Relaxed structures: RuAgO3

A uniaxial stress strained RuAgO3 along [111]. Positive strain is tensile. Indices refer to the conventional cell of the ordered crystal (Fd-3m). The atoms and the rest of the lattice relaxed, so that the only stress is the imposed one.

RuAgO3 (Fd-3m), +0.5% uniaxial strain along [111], relaxed in LDA (VASP):
{"group": "R-3m", "cell": {"a": 6.981, "c": 17.21}, "sites": [["Ag", "3a", 0, 0, 0], ["Ag", "9d", 0, 0.5, 0.5], ["O", "18h", 0.0652, 0.5326, 0.3586], ["O", "18h", 0.0659, 0.5329, 0.1083], ["Ru", "3b", 0, 0, 0.5], ["Ru", "9e", 0, 0.5, 0]]}

RuAgO3 (Fd-3m), +1% uniaxial strain along [111], relaxed in LDA (VASP):
{"group": "R-3m", "cell": {"a": 6.971, "c": 17.296}, "sites": [["Ag", "3b", 0, 0, 0.5], ["Ag", "9e", 0, 0.5, 0], ["O", "18h", 0.0649, 0.5325, 0.8586], ["O", "18h", 0.0662, 0.5331, 0.6081], ["Ru", "3a", 0, 0, 0], ["Ru", "9d", 0, 0.5, 0.5]]}

RuAgO3 (Fd-3m), +1.5% uniaxial strain along [111], relaxed in LDA (VASP) (doubtful):
{"group": "R-3m", "cell": {"a": 6.962, "c": 17.382}, "sites": [["Ag", "3b", 0, 0, 0.5], ["Ag", "9e", 0, 0.5, 0], ["O", "18h", 0.0647, 0.5323, 0.8585], ["O", "18h", 0.0665, 0.5333, 0.6078], ["Ru", "3a", 0, 0, 0], ["Ru", "9d", 0, 0.5, 0.5]]}

RuAgO3 (Fd-3m), +1.5% uniaxial strain along [111], other dimensions held, relaxed in LDA (VASP):
{"group": "R-3m", "cell": {"a": 6.991, "c": 17.382}, "sites": [["Ag", "3a", 0, 0, 0], ["Ag", "9d", 0, 0.5, 0.5], ["O", "18h", 0.066, 0.533, 0.3583], ["O", "18h", 0.0674, 0.5337, 0.1077], ["Ru", "3b", 0, 0, 0.5], ["Ru", "9e", 0, 0.5, 0]]}
